Relaxed structures: WMoP2Br2

In WMoP2Br2, every Mo atom was replaced by V, Mn or Ru. Each began in the structure of WMoP2Br2, and the atoms and the lattice relaxed within its symmetry.

WMnP2Br2 (P-6m2), held on the lattice of WMoP2Br2, spin-polarized, relaxed in rev-vdW-DF2 (VASP):
{"group": "P-6m2", "cell": {"a": 3.225, "c": 12.412}, "sites": [["Br", "2h", "1/3", "2/3", 0.1441], ["Mn", "1a", 0, 0, 0], ["P", "2g", 0, 0, 0.3701], ["W", "1d", "1/3", "2/3", 0.5]]}
